Relaxed structures from a DFT study of interstitial Ti in AlAs (F-43m)

They can include metastable forms and reference structures, such as a clean host or a free molecule. Learned potentials proposed many of the starting structures, and made any amorphous part.

A periodic cell (Al27As27Ti, net moment 2 μB), relaxed in HSE06:
55
Lattice="-8.5181 0 8.5181 0 8.5181 8.5181 -8.5181 8.5181 0" pbc="T T T"
Al -2.846 5.679 2.848
Al -8.508 11.354 2.853
As -7.094 7.087 4.239
As -4.259 4.25 4.261
As -9.941 9.938 4.26
Al -8.516 8.497 5.64
Al -5.672 5.679 5.675
Al -11.352 11.353 5.686
Al -8.505 14.19 5.716
Al -11.269 5.747 5.77
Al -5.792 11.277 5.795
As -7.089 4.252 7.09
As -9.891 7.136 7.149
As -4.235 7.085 7.096
As -12.779 9.938 7.096
As -7.144 9.864 7.149
As -9.931 12.772 7.106
Al -8.52 0.024 8.518
Al -8.517 5.633 8.522
Al -11.399 8.497 8.523
Al -5.634 8.496 8.519
Al -14.187 11.355 8.528
Al -8.518 11.361 8.522
Al -2.85 11.355 8.512
Al -11.319 14.19 8.533
Al -5.716 14.192 8.509
As -12.8 7.087 9.945
As -7.145 7.139 9.893
As -9.89 9.864 9.895
As -4.255 9.938 9.946
As -15.613 9.955 9.943
As -12.755 12.796 9.942
As -7.105 12.774 9.935
As -9.927 15.644 9.929
As -9.947 4.252 9.951
Al -11.243 11.279 11.246
Al -5.767 5.747 11.271
Al -8.531 14.193 11.324
Al -14.2 8.532 11.358
Al -8.519 8.496 11.405
Al -5.684 11.353 11.355
Al -11.35 17.019 11.356
As -9.943 7.086 12.803
As -7.094 9.938 12.782
As -12.778 9.975 12.778
As -15.612 12.795 12.801
Ti -12.779 12.792 12.778
As -9.942 12.799 12.755
As -12.777 15.613 12.78
Al -11.355 8.532 14.2
Al -8.528 11.356 14.187
Al -14.202 17.019 14.205
As -9.943 9.958 15.613
As -12.803 12.797 15.617
As -15.628 15.644 15.628

A periodic cell (Al27As27Ti, charge -2, net moment 4 μB), relaxed in HSE06:
55
Lattice="-8.5181 0 8.5181 0 8.5181 8.5181 -8.5181 8.5181 0" pbc="T T T"
Al -0.006 0.011 0.014
Al -2.788 0.006 2.788
Al -8.525 11.306 2.808
As -4.242 4.24 4.246
As -7.084 7.09 4.25
As -9.919 9.919 4.244
Al -5.66 5.661 5.667
Al -14.17 8.503 5.668
Al -8.507 8.502 5.678
Al -11.348 11.322 5.667
Al -8.528 14.179 5.681
As -7.086 4.244 7.093
As -9.938 7.072 7.072
As -4.243 7.089 7.089
As -12.77 9.926 7.094
As -7.083 9.929 7.09
As -9.931 12.755 7.087
Al -8.506 5.67 8.511
Al -11.353 8.491 8.498
Al -5.671 8.496 8.513
Al -8.506 11.336 8.509
Al -2.81 11.307 8.527
Al -14.165 11.35 8.517
Al -11.342 14.174 8.507
Al -5.679 14.186 8.518
As -9.925 4.237 9.923
As -12.768 7.089 9.929
As -7.069 7.067 9.945
As -15.591 9.929 9.929
As -9.922 9.912 9.929
As -4.244 9.921 9.92
As -12.753 12.776 9.937
As -7.085 12.756 9.933
As -9.909 15.597 9.915
Al -11.347 5.662 11.342
Al -8.5 14.172 11.345
Al -14.168 8.507 11.356
Al -8.493 8.487 11.357
Al -11.348 11.345 11.352
Al -5.663 11.323 11.351
Al -14.146 14.166 11.389
As -15.71 12.711 12.713
As -12.695 15.744 12.69
As -9.932 7.086 12.767
As -12.768 9.943 12.775
As -7.088 9.923 12.777
As -9.932 12.776 12.761
Al -11.351 8.506 14.177
Al -8.509 11.348 14.173
Al -14.179 11.365 14.187
Ti -14.186 14.204 14.169
Al -11.39 14.172 14.159
As -9.924 9.929 15.597
As -12.71 12.722 15.704
As -15.689 15.677 15.679

A periodic cell (Al27As27Ti, charge -4, net moment 2 μB), relaxed in HSE06:
55
Lattice="-8.5181 0 8.5181 0 8.5181 8.5181 -8.5181 8.5181 0" pbc="T T T"
Al -2.804 2.795 0.008
Al -8.526 11.304 2.81
As -4.239 4.243 4.247
As -7.093 7.087 4.243
As -9.925 9.92 4.251
Al -5.667 5.659 5.668
Al -14.175 8.494 5.68
Al -8.511 8.5 5.681
Al -11.332 11.336 5.68
As -7.091 4.242 7.092
As -9.934 7.074 7.078
As -4.244 7.089 7.091
As -12.761 9.93 7.092
As -7.081 9.934 7.081
As -9.912 12.77 7.089
Al -8.509 5.674 8.519
Al -11.345 8.489 8.504
Al -5.676 8.505 8.515
Al -0.031 8.508 8.534
Al -14.18 11.333 8.517
Al -8.498 11.342 8.509
Al -11.344 14.161 8.512
As -9.925 4.243 9.927
As -12.771 7.082 9.923
As -7.07 7.078 9.937
As -15.612 9.917 9.922
As -9.917 9.918 9.934
As -4.244 9.925 9.926
As -12.77 12.765 9.937
As -7.079 12.771 9.921
As -9.93 15.586 9.928
Al -11.332 5.673 11.343
Al -14.178 8.502 11.339
Al -5.67 11.335 11.341
Al -8.511 14.161 11.344
Al -11.313 17.028 11.317
Al -8.486 8.486 11.364
Al -11.346 11.341 11.351
Al -14.161 14.177 11.381
As -15.699 12.718 12.676
As -12.701 15.725 12.695
As -9.916 7.08 12.782
As -12.778 9.935 12.769
As -7.076 9.929 12.775
As -9.939 12.772 12.771
Al -11.345 8.505 14.173
Al -8.513 11.336 14.176
Al -14.193 11.372 14.178
Al -16.992 14.185 14.213
Ti -14.185 14.187 14.183
Al -11.382 14.18 14.17
As -9.931 9.926 15.599
As -12.7 12.708 15.69
As -15.669 15.724 15.681
Al -14.199 14.189 17.003

A periodic cell (Al27As27Ti, charge -3, net moment 3 μB), relaxed in HSE06:
55
Lattice="-8.5181 0 8.5181 0 8.5181 8.5181 -8.5181 8.5181 0" pbc="T T T"
Al -11.316 8.511 2.807
Al -8.52 11.311 2.81
As -4.242 4.24 4.25
As -7.087 7.089 4.248
As -9.917 9.92 4.246
Al -5.665 0.01 5.67
Al -5.665 5.664 5.67
Al -8.506 8.499 5.683
Al -11.331 11.333 5.673
Al -8.469 14.168 5.71
As -7.089 4.24 7.089
As -9.941 7.077 7.073
As -4.247 7.09 7.092
As -12.762 9.933 7.086
As -7.08 9.94 7.079
As -9.921 12.769 7.095
Al -8.512 5.664 8.505
Al -11.355 8.495 8.496
Al -5.682 8.5 8.509
Al -14.182 11.329 8.514
Al -8.502 11.337 8.505
Al -2.809 11.313 8.528
Al -11.345 14.175 8.509
Al -5.692 14.163 8.488
Al -8.533 17.029 8.536
As -9.925 4.237 9.927
As -12.767 7.075 9.92
As -7.082 7.076 9.936
As -15.602 9.915 9.934
As -9.926 9.91 9.929
As -4.245 9.918 9.922
As -12.762 12.764 9.928
As -7.09 12.763 9.929
As -9.926 15.591 9.929
Al -5.667 11.329 11.344
Al -8.506 14.173 11.35
Al -11.337 5.663 11.354
Al -14.165 8.496 11.35
Al -8.496 8.493 11.363
Al -11.351 11.336 11.354
Al -14.161 14.164 11.366
As -15.69 12.723 12.672
As -12.719 15.73 12.691
As -9.908 7.075 12.787
As -12.772 9.94 12.78
As -7.089 9.934 12.768
As -9.93 12.768 12.762
Al -11.344 8.499 14.177
Al -8.517 11.333 14.184
Al -14.187 11.394 14.19
Ti -14.191 14.198 14.186
Al -11.377 14.171 14.152
As -9.932 9.921 15.611
As -12.683 12.726 15.692
As -15.653 15.736 15.681

A periodic cell (Al27As27Ti, charge -1, net moment 5 μB), relaxed in HSE06:
55
Lattice="-8.5181 0 8.5181 0 8.5181 8.5181 -8.5181 8.5181 0" pbc="T T T"
Al -0.025 0.01 0.028
Al -2.795 2.782 0.019
Al -2.788 0.009 2.798
Al -8.535 11.298 2.803
As -4.243 4.245 4.248
As -7.087 7.088 4.248
As -9.927 9.922 4.259
Al -5.666 5.663 5.669
Al -8.504 8.502 5.679
Al -11.344 11.341 5.678
As -7.087 4.244 7.091
As -9.925 7.082 7.088
As -4.245 7.089 7.09
As -12.767 9.922 7.087
As -7.086 9.932 7.09
As -9.923 12.769 7.088
Al -8.506 5.665 8.511
Al -11.348 8.497 8.504
Al -5.672 8.505 8.509
Al -14.178 11.34 8.51
Al -8.505 11.348 8.508
Al -11.346 14.175 8.509
As -9.924 4.239 9.929
As -12.765 7.085 9.927
As -7.083 7.084 9.928
As -15.599 9.921 9.927
As -9.925 9.923 9.928
As -4.249 9.922 9.932
As -12.767 12.767 9.931
As -7.084 12.767 9.926
As -9.925 15.592 9.93
Al -11.343 5.667 11.346
Al -14.176 8.502 11.349
Al -11.346 11.347 11.347
Al -5.671 11.341 11.348
Al -14.184 14.181 11.349
Al -8.504 14.173 11.349
Al -8.5 8.498 11.352
As -15.684 12.702 12.689
As -12.69 15.688 12.688
As -9.925 7.086 12.768
As -12.766 9.933 12.766
As -7.083 9.923 12.77
As -9.929 12.767 12.768
Al -11.347 8.505 14.179
Al -14.186 11.346 14.187
Al -8.505 11.342 14.18
Al -17.026 14.184 14.189
Ti -14.188 14.206 14.186
Al -11.346 14.18 14.187
Al -14.185 17.021 14.188
As -9.923 9.923 15.6
As -12.692 12.7 15.683
As -15.683 15.689 15.686
Al -14.185 14.182 17.027

A periodic cell (Al27As27Ti, charge +4), relaxed in DD-RSH-CAM:
55
Lattice="-8.5181 0 8.5181 0 8.5181 8.5181 -8.5181 8.5181 0" pbc="T T T"
Al -0.108 0.084 0.087
Al -2.765 2.739 0.079
Al -5.684 5.672 0.176
Al -2.756 0.084 2.737
Al -0.1 2.738 2.743
Al -5.679 2.849 2.855
Al -2.875 5.649 2.855
Al -8.498 5.668 2.864
Al -5.696 8.474 2.862
As -4.277 4.253 4.26
As -7.096 7.074 4.267
As -9.942 9.922 4.305
Al -5.694 0.185 5.668
Al -8.508 2.85 5.68
Al -2.873 2.849 5.663
Al -11.187 5.671 5.678
Al -5.689 5.655 5.673
Al -0.199 5.674 5.662
Al -8.499 8.474 5.669
Al -2.879 8.475 5.677
Al -5.691 11.17 5.67
As -7.104 4.253 7.083
As -9.927 7.118 7.127
As -4.283 7.075 7.078
As -7.131 9.907 7.115
As -12.757 9.952 7.124
As -9.97 12.742 7.114
Al -5.702 2.849 8.488
Al -8.508 5.649 8.486
Al -2.879 5.671 8.482
Al -11.356 8.521 8.525
Al -5.683 8.475 8.482
Al -8.531 11.343 8.512
As -9.951 4.29 9.929
As -7.151 7.122 9.903
As -15.577 9.922 9.937
As -4.321 9.925 9.924
As -9.954 9.952 9.926
As -12.767 12.743 9.908
As -9.947 15.545 9.933
As -12.753 7.119 9.955
As -7.131 12.741 9.95
Al -5.701 5.674 11.161
Al -8.55 8.525 11.329
Al -11.37 11.344 11.348
As -9.975 7.122 12.728
As -12.765 9.906 12.747
As -7.148 9.953 12.731
As -9.931 12.741 12.746
As -15.624 12.76 12.776
As -12.793 15.59 12.776
Ti -14.209 14.188 14.189
As -9.956 9.924 15.557
As -12.792 12.759 15.605
As -15.624 15.59 15.604

A periodic cell (Al27As27Ti, charge +3, net moment 1 μB), relaxed in DD-RSH-CAM:
55
Lattice="-8.5181 0 8.5181 0 8.5181 8.5181 -8.5181 8.5181 0" pbc="T T T"
Al -0.097 0.069 0.074
Al -2.784 2.766 0.063
Al -5.687 5.676 0.151
Al -2.77 0.068 2.746
Al -0.089 2.764 2.753
Al -5.678 2.84 2.851
Al -8.507 5.662 2.856
Al -2.869 5.652 2.853
Al -5.697 8.485 2.856
As -4.278 4.253 4.259
As -7.103 7.078 4.26
As -9.944 9.925 4.286
Al -5.694 0.136 5.669
Al -8.512 2.839 5.682
Al -2.869 2.84 5.659
Al -11.213 5.674 5.675
Al -5.691 5.66 5.67
Al -0.166 5.677 5.666
Al -8.507 8.484 5.665
Al -2.872 8.485 5.68
Al -5.689 11.199 5.672
As -7.105 4.252 7.083
As -9.927 7.115 7.121
As -4.279 7.077 7.081
As -12.768 9.946 7.113
As -7.128 9.908 7.111
As -9.97 12.744 7.105
Al -5.704 2.84 8.492
Al -8.511 5.652 8.492
Al -2.874 5.665 8.487
Al -11.361 8.518 8.519
Al -5.681 8.484 8.489
Al -8.531 11.345 8.51
As -9.953 4.287 9.928
As -7.142 7.118 9.907
As -15.594 9.925 9.936
As -9.954 9.946 9.925
As -4.306 9.926 9.925
As -12.775 12.744 9.908
As -9.949 15.556 9.931
As -12.759 7.115 9.955
As -7.125 12.742 9.95
Al -5.697 5.676 11.192
Al -8.546 8.523 11.334
Al -11.37 11.344 11.348
As -9.971 7.117 12.739
As -7.137 9.944 12.743
As -12.745 15.606 12.741
As -12.768 9.908 12.751
As -15.645 12.719 12.753
As -9.931 12.741 12.754
Ti -14.219 14.21 14.178
As -9.956 9.928 15.575
As -12.766 12.737 15.631
As -15.657 15.605 15.654

A periodic cell (Al27As27Ti, charge +2, net moment 2 μB), relaxed in DD-RSH-CAM:
55
Lattice="-8.5181 0 8.5181 0 8.5181 8.5181 -8.5181 8.5181 0" pbc="T T T"
Al -0.014 0.013 0.015
Al -2.837 2.832 0.02
Al -5.718 5.706 0.018
Al -2.835 0.012 2.835
Al -0.021 2.832 2.837
Al -8.529 5.705 2.829
Al -5.708 8.542 2.839
Al -5.687 2.856 2.859
Al -2.862 5.687 2.86
As -4.274 4.274 4.272
As -7.102 7.106 4.265
As -9.961 9.957 4.272
Al -8.541 8.515 5.64
Al -5.712 0.011 5.71
Al -8.528 2.832 5.708
Al -2.861 2.856 5.686
Al -5.686 5.687 5.685
Al -0.02 5.706 5.717
Al -2.839 8.542 5.707
Al -11.264 5.797 5.804
Al -5.847 11.267 5.845
As -7.102 4.27 7.101
As -4.265 7.106 7.101
As -12.793 9.958 7.102
As -9.958 12.785 7.107
As -9.887 7.16 7.177
As -7.183 9.853 7.184
Al -5.709 2.833 8.528
Al -8.533 5.628 8.531
Al -2.829 5.704 8.529
Al -11.426 8.514 8.521
Al -5.638 8.516 8.54
Al -8.53 11.398 8.528
As -7.179 7.163 9.882
As -9.874 9.85 9.872
As -15.637 9.953 9.946
As -9.948 15.636 9.947
As -9.963 4.271 9.962
As -12.799 7.106 9.962
As -4.272 9.957 9.961
As -12.778 12.779 9.969
As -7.109 12.785 9.956
Al -11.211 11.257 11.213
Al -5.808 5.799 11.262
Al -8.522 8.514 11.424
As -9.963 7.106 12.797
As -12.79 10.011 12.789
As -7.104 9.957 12.791
As -15.62 12.782 12.801
Ti -12.792 12.775 12.788
As -9.969 12.78 12.778
As -12.791 15.613 12.79
As -9.946 9.952 15.636
As -12.803 12.782 15.618
As -15.637 15.636 15.635

A periodic cell (Al27As27Ti, charge +1, net moment 3 μB), relaxed in DD-RSH-CAM:
55
Lattice="-8.5181 0 8.5181 0 8.5181 8.5181 -8.5181 8.5181 0" pbc="T T T"
Al -0.015 0.012 0.013
Al -2.849 2.838 0.009
Al -2.844 0.004 2.845
Al -5.703 8.529 2.843
Al -8.528 11.356 2.849
Al -5.692 2.851 2.855
Al -2.857 5.685 2.856
As -4.274 4.27 4.272
As -7.109 7.103 4.266
As -9.958 9.954 4.269
Al -5.702 0.004 5.701
Al -2.856 2.851 5.69
Al -5.69 5.686 5.688
Al -8.533 8.524 5.655
Al -2.845 8.529 5.701
Al -8.527 14.211 5.705
Al -11.277 5.785 5.788
Al -5.789 11.269 5.789
As -7.105 4.262 7.104
As -4.266 7.102 7.107
As -12.795 9.954 7.104
As -9.955 12.79 7.108
As -9.896 7.158 7.169
As -7.161 9.89 7.163
Al -5.698 2.837 8.535
Al -8.532 5.64 8.532
Al -11.411 8.523 8.53
Al -5.652 8.523 8.533
Al -8.532 11.395 8.532
Al -11.357 14.212 8.536
Al -5.707 14.213 8.527
As -7.169 7.16 9.893
As -15.633 9.949 9.949
As -9.901 9.89 9.901
As -9.948 15.634 9.947
As -9.96 4.262 9.959
As -12.799 7.103 9.955
As -4.269 9.954 9.959
As -12.787 12.79 9.956
As -7.11 12.791 9.954
Al -5.788 5.785 11.275
Al -11.276 11.268 11.273
Al -8.531 8.523 11.411
Al -8.537 14.213 11.357
As -9.956 7.102 12.797
As -12.793 9.956 12.789
As -7.107 9.954 12.795
As -15.623 12.79 12.795
Ti -12.793 12.801 12.788
As -9.961 12.792 12.784
As -12.791 15.625 12.791
Al -8.537 11.357 14.214
As -9.951 9.949 15.63
As -12.797 12.791 15.623
As -15.636 15.634 15.633

A periodic cell (Al27As27Ti, net moment 2 μB), relaxed in DD-RSH-CAM:
55
Lattice="-8.5181 0 8.5181 0 8.5181 8.5181 -8.5181 8.5181 0" pbc="T T T"
Al -2.845 5.677 2.848
Al -8.51 11.35 2.849
As -7.093 7.089 4.243
As -4.259 4.252 4.261
As -9.941 9.94 4.261
Al -8.515 8.499 5.64
Al -5.673 5.677 5.675
Al -11.353 11.353 5.685
Al -8.507 14.193 5.711
Al -11.264 5.758 5.774
Al -5.789 11.265 5.791
As -7.09 4.254 7.09
As -4.239 7.087 7.096
As -12.779 9.939 7.096
As -9.933 12.774 7.105
As -9.886 7.144 7.154
As -7.146 9.868 7.151
Al -8.52 0.018 8.518
Al -8.517 5.631 8.521
Al -11.398 8.5 8.524
Al -5.635 8.499 8.518
Al -14.191 11.351 8.527
Al -8.518 11.363 8.521
Al -2.845 11.352 8.514
Al -11.324 14.193 8.531
Al -5.711 14.195 8.51
As -12.796 7.089 9.945
As -7.15 7.146 9.888
As -9.888 9.868 9.894
As -4.256 9.939 9.946
As -15.615 9.952 9.941
As -12.76 12.792 9.945
As -7.103 12.775 9.936
As -9.929 15.641 9.931
As -9.947 4.254 9.951
Al -5.772 5.758 11.267
Al -11.246 11.267 11.25
Al -8.529 14.195 11.33
Al -14.202 8.528 11.356
Al -8.52 8.498 11.404
Al -5.683 11.352 11.356
Al -11.348 17.022 11.355
As -9.943 7.088 12.799
As -7.094 9.941 12.781
As -12.778 9.967 12.779
As -15.609 12.792 12.795
Ti -12.779 12.789 12.778
As -9.945 12.796 12.761
As -12.777 15.614 12.78
Al -11.353 8.527 14.202
Al -8.527 11.352 14.191
Al -14.204 17.022 14.205
As -9.942 9.954 15.615
As -12.797 12.793 15.614
As -15.626 15.64 15.626

A periodic cell (Al27As27Ti, charge -2, net moment 4 μB), relaxed in DD-RSH-CAM:
55
Lattice="-8.5181 0 8.5181 0 8.5181 8.5181 -8.5181 8.5181 0" pbc="T T T"
Al -8.528 8.524 0.018
Al -2.787 0.002 2.785
Al -8.526 11.301 2.808
As -4.245 4.242 4.245
As -7.087 7.088 4.253
As -9.922 9.916 4.252
Al -5.66 5.661 5.668
Al -14.172 8.504 5.673
Al -8.502 8.5 5.683
Al -11.353 11.326 5.67
Al -8.531 14.18 5.68
As -7.088 4.249 7.093
As -9.94 7.073 7.071
As -4.247 7.091 7.093
As -12.769 9.928 7.095
As -7.082 9.936 7.09
As -9.928 12.752 7.088
Al -8.504 5.675 8.509
Al -11.35 8.492 8.495
Al -5.678 8.495 8.513
Al -8.506 11.334 8.512
Al -2.808 11.303 8.526
Al -14.167 11.351 8.513
Al -11.343 14.171 8.502
Al -5.678 14.189 8.521
As -9.925 4.244 9.925
As -12.765 7.094 9.926
As -7.069 7.067 9.949
As -15.586 9.925 9.929
As -9.927 9.914 9.931
As -4.251 9.921 9.921
As -12.752 12.775 9.932
As -7.084 12.755 9.93
As -9.91 15.588 9.915
Al -11.35 5.668 11.347
Al -8.495 14.169 11.345
Al -14.17 8.5 11.359
Al -8.49 8.492 11.354
Al -11.347 11.349 11.352
Al -5.669 11.324 11.355
Al -14.146 14.165 11.381
As -15.7 12.719 12.716
As -12.7 15.733 12.698
As -9.926 7.093 12.763
As -12.764 9.942 12.769
As -7.089 9.921 12.782
As -9.929 12.777 12.76
Al -11.355 8.501 14.176
Al -8.506 11.35 14.174
Al -14.177 11.36 14.183
Ti -14.189 14.204 14.171
Al -11.382 14.171 14.16
As -9.922 9.924 15.591
As -12.716 12.728 15.693
As -15.684 15.674 15.672

A periodic cell (Al27As27Ti, charge -4, net moment 2 μB), relaxed in DD-RSH-CAM:
55
Lattice="-8.5181 0 8.5181 0 8.5181 8.5181 -8.5181 8.5181 0" pbc="T T T"
Al -2.799 2.786 0.015
Al -8.532 11.296 2.806
As -4.237 4.246 4.242
As -7.089 7.088 4.247
As -9.931 9.92 4.258
Al -5.666 5.653 5.669
Al -14.176 8.497 5.678
Al -8.508 8.5 5.682
Al -11.337 11.341 5.684
As -7.095 4.245 7.095
As -9.936 7.079 7.076
As -4.246 7.09 7.09
As -12.76 9.925 7.093
As -7.08 9.938 7.08
As -9.912 12.771 7.09
Al -8.511 5.678 8.52
Al -11.345 8.488 8.507
Al -5.676 8.505 8.513
Al -0.033 8.508 8.541
Al -14.175 11.337 8.513
Al -8.498 11.344 8.509
Al -11.347 14.159 8.508
As -9.924 4.247 9.928
As -12.774 7.085 9.923
As -7.07 7.082 9.937
As -15.605 9.918 9.919
As -9.919 9.921 9.933
As -4.25 9.923 9.932
As -12.769 12.766 9.937
As -7.08 12.772 9.92
As -9.928 15.575 9.927
Al -11.332 5.678 11.343
Al -14.177 8.503 11.343
Al -5.676 11.338 11.346
Al -8.506 14.159 11.349
Al -11.305 17.027 11.312
Al -8.492 8.486 11.36
Al -11.347 11.343 11.351
Al -14.165 14.176 11.371
As -15.692 12.72 12.679
As -12.704 15.714 12.698
As -9.915 7.083 12.783
As -12.776 9.939 12.77
As -7.081 9.924 12.772
As -9.939 12.772 12.77
Al -11.345 8.504 14.174
Al -8.509 11.34 14.172
Al -14.19 11.374 14.18
Al -16.999 14.181 14.209
Ti -14.186 14.192 14.182
Al -11.373 14.178 14.172
As -9.925 9.925 15.594
As -12.7 12.713 15.686
As -15.666 15.714 15.675
Al -14.197 14.185 17.008

A periodic cell (Al27As27Ti, charge -3, net moment 3 μB), relaxed in DD-RSH-CAM:
55
Lattice="-8.5181 0 8.5181 0 8.5181 8.5181 -8.5181 8.5181 0" pbc="T T T"
Al -2.808 2.795 0.011
Al -11.312 8.508 2.804
Al -8.525 11.31 2.81
As -4.241 4.245 4.247
As -7.083 7.093 4.249
As -9.918 9.917 4.251
Al -5.663 0.014 5.671
Al -5.666 5.664 5.67
Al -8.506 8.494 5.686
Al -11.336 11.333 5.673
Al -8.479 14.161 5.711
As -7.092 4.244 7.091
As -9.948 7.077 7.075
As -4.249 7.095 7.088
As -12.76 9.933 7.091
As -7.077 9.94 7.074
As -9.927 12.763 7.099
Al -8.51 5.67 8.506
Al -11.353 8.497 8.501
Al -5.686 8.495 8.509
Al -14.183 11.33 8.512
Al -8.497 11.337 8.502
Al -11.349 14.176 8.505
Al -5.696 14.163 8.493
Al -8.538 17.025 8.538
As -9.925 4.245 9.927
As -12.77 7.073 9.914
As -7.08 7.076 9.944
As -15.601 9.913 9.934
As -9.926 9.92 9.929
As -4.249 9.915 9.923
As -12.756 12.761 9.923
As -7.093 12.762 9.933
As -9.926 15.584 9.929
Al -14.162 8.495 11.35
Al -5.667 11.331 11.346
Al -11.337 5.67 11.354
Al -8.499 8.496 11.359
Al -11.353 11.336 11.357
Al -14.155 14.162 11.36
Al -8.502 14.175 11.354
As -15.684 12.731 12.678
As -12.72 15.723 12.7
As -9.9 7.074 12.786
As -12.776 9.94 12.784
As -7.09 9.932 12.765
As -9.925 12.764 12.759
Al -11.342 8.495 14.172
Al -8.514 11.332 14.184
Al -14.188 11.395 14.188
Ti -14.191 14.206 14.184
Al -11.368 14.168 14.151
As -9.932 9.919 15.607
As -12.691 12.733 15.684
As -15.651 15.727 15.67

A periodic cell (Al27As27Ti, charge -1, net moment 5 μB), relaxed in DD-RSH-CAM:
55
Lattice="-8.5181 0 8.5181 0 8.5181 8.5181 -8.5181 8.5181 0" pbc="T T T"
Al -0.025 0.004 0.029
Al -2.794 2.782 0.022
Al -11.304 8.522 2.797
Al -8.536 11.297 2.803
As -4.246 4.245 4.249
As -7.085 7.088 4.25
As -9.927 9.92 4.265
Al -5.665 5.663 5.67
Al -8.499 8.498 5.681
Al -11.347 11.344 5.679
Al -8.513 14.182 5.669
As -7.087 4.244 7.089
As -9.928 7.088 7.09
As -4.246 7.09 7.089
As -12.767 9.924 7.087
As -7.087 9.934 7.091
As -9.922 12.767 7.091
Al -8.502 5.669 8.506
Al -11.35 8.502 8.505
Al -5.675 8.501 8.505
Al -14.176 11.343 8.507
Al -8.506 11.346 8.51
Al -11.35 14.171 8.505
Al -5.666 14.181 8.514
As -9.923 4.249 9.929
As -12.764 7.089 9.926
As -7.087 7.089 9.93
As -15.594 9.921 9.926
As -9.925 9.923 9.928
As -4.254 9.919 9.932
As -12.765 12.766 9.932
As -7.087 12.766 9.926
As -9.925 15.583 9.929
Al -11.345 11.345 11.347
Al -5.673 11.343 11.349
Al -14.185 14.182 11.342
Al -11.347 5.668 11.351
Al -14.174 8.5 11.352
Al -8.5 8.502 11.353
Al -8.501 14.171 11.353
As -15.675 12.71 12.695
As -12.699 15.68 12.697
As -9.924 7.089 12.766
As -12.765 9.935 12.765
As -7.083 9.926 12.769
As -9.929 12.765 12.765
Al -11.35 8.501 14.177
Al -14.185 11.343 14.187
Al -8.504 11.343 14.178
Ti -14.187 14.207 14.185
Al -11.339 14.18 14.188
Al -14.185 17.024 14.187
As -9.923 9.92 15.596
As -12.698 12.708 15.676
As -15.674 15.68 15.675
